Computed properties of LaInZnTe2Se (Pm)

LaInZnTe2Se was built from LaInZnTe3 (P21/m) by replacing 33.3% of the Te by Se in an ordered pattern.

Method
Structure relaxed by HSE06 in our DFT code. Also run on that structure: AM05+U (VASP; U = 7.5 eV on Zn d). Relaxed separately: r2SCAN (our DFT code).

Computing times, on virtual CPUs of a shared AMD EPYC server
Method | k-points | One run
HSE06 (our DFT code) | 2×4×2 | 1.9 min on 2 CPUs
r2SCAN (our DFT code) | 3×6×3 | 2.8 min on 1 CPU
AM05+U (VASP) | 3×6×3 | not given
One run is the wall time to compute the 12-atom cell from scratch, at fixed geometry with those k-points, plus any analysis of its bands, orbitals and charges, which differs between methods. Semilocal runs correct the energies, forces and stresses of HSE06 (our DFT code) for a coarse k-mesh, and a single run's time leaves them out.

Spin-orbit coupling is left out of the properties listed below, though the crystal holds Te. The HSE06 k-mesh is coarse, which can put its gap about 0.05 eV off.

Structure
data_LaInZnTe2Se
_symmetry_space_group_name_H-M 'Pm'
_symmetry_Int_Tables_number 6
_cell_length_a 9.621
_cell_length_b 4.402
_cell_length_c 10.202
_cell_angle_alpha 90
_cell_angle_beta 105.16
_cell_angle_gamma 90
loop_
_atom_site_label
_atom_site_fract_x
_atom_site_fract_y
_atom_site_fract_z
Zn1 0.584 0.5 0.5995
Zn2 0.4225 0 0.3913
In1 0.6935 0.5 0.2085
In2 0.2891 0 0.7947
Se1 0.0461 0.5 0.8559
Te1 0.9374 0 0.1771
Se2 0.3237 0.5 0.4634
Te2 0.7072 0 0.5167
Te3 0.5906 0.5 0.8608
Te4 0.4005 0 0.1253
La1 0.1699 0.5 0.1568
La2 0.8354 0 0.85

Properties
Property | HSE06 | r2SCAN | AM05+U
Band gap (eV) | 1.14 | 0.79 | 0.67
Formation energy (eV/atom) | −1.059 | −1.053 | n/a
Volume per atom (Å³) | 34.75 | 34.51 | n/a
Bulk modulus (GPa) | 17 | 19 | n/a
Harmonic-mean electron mass (m_e) | 0.284 | 0.283 | n/a
Harmonic-mean hole mass (m_e) | 0.46 | 0.58 | n/a

In HSE06 the gap is indirect.

Stability
At 0 K, PBEsol in our DFT code finds no imaginary vibration at the zone centre. Its HSE06 energy of mixing from LaInZnTe3 and LaInZnSe3 in the P21/m structure is +10 meV/atom.